Computed properties of NbAu6Ni (P4/mmm)

This crystal was derived from VAu6Cu (P4/mmm) by replacing Cu by Ni, then replacing V by Nb. Relaxed with PBEsol (VASP) in place of PBEsol (GPAW), this cell has proportions that differ by 3%, so its geometry is uncertain.

How was it computed?
The geometry is from r2SCAN (VASP, 500 eV cutoff) under symmetry constraints. Values from PBEsol (GPAW), the machine-learned potential PET-OMat-S and vdW-DF2 (VASP) follow a separate relaxation.

Computing times, on virtual CPUs of a shared Intel Xeon server
Method | k-points | One run
r2SCAN (VASP) | 5×5×5 | not given
PBEsol (GPAW) | 5×5×5 | 14 min on 8 CPUs
vdW-DF2 (VASP) | 5×5×5 | not given
PET-OMat-S | n/a | under 1 s on 1 CPU
One run is the wall time to compute the 16-atom cell from scratch, at fixed geometry with those k-points, plus any analysis of its bands, orbitals and charges, which differs between methods.

vdW-DF2 is the second nonlocal van der Waals functional, made for molecules. The density of states is a broadened average over interpolated bands, and can be 20% or more from the value at the Fermi level itself. The spins were started parallel, and another order may lie lower. A review of the runs doubts the spin moment per atom from r2SCAN (VASP) and vdW-DF2 (VASP), as a missing or small moment may come from starting with too little spin, or none.

Where are the atoms?
Tetragonal, P4/mmm (No. 123), with a = 4.090 Å, c = 8.029 Å
Nb 1a (0, 0, 0)
Ni 1b (0, 0, 1/2)
Au 1c (1/2, 1/2, 0), 1d (1/2, 1/2, 1/2), 4i (0, 1/2, 0.257)

What does the calculation predict?
Property | r2SCAN | PBEsol | PET-OMat-S | vdW-DF2
Formation energy (eV/atom) | 0.143 | 0.122 | 0.101 | 0.137
Spin moment per atom (μB) | 0.00 | 0.16 | n/a | 0.00
Volume per atom (Å³) | 16.79 | 16.56 | 17.14 | 19.26
Bulk modulus (GPa) | n/a | n/a | 148 | n/a
Density of states within 0.4 eV of E_F (states/eV per atom) | 1.16 | 1.08 | n/a | 1.45

It has no band gap in r2SCAN, and the states at the Fermi level are mainly Au d and Nb d. In VASP, PBEsol gives a spin moment per atom of 0.00 μB (while in GPAW it gives 0.16 μB).

What is known of its stability?
At 0 K, PET-OMat-S finds no imaginary vibration in a supercell of 64 atoms. In r2SCAN it is unstable against its elements.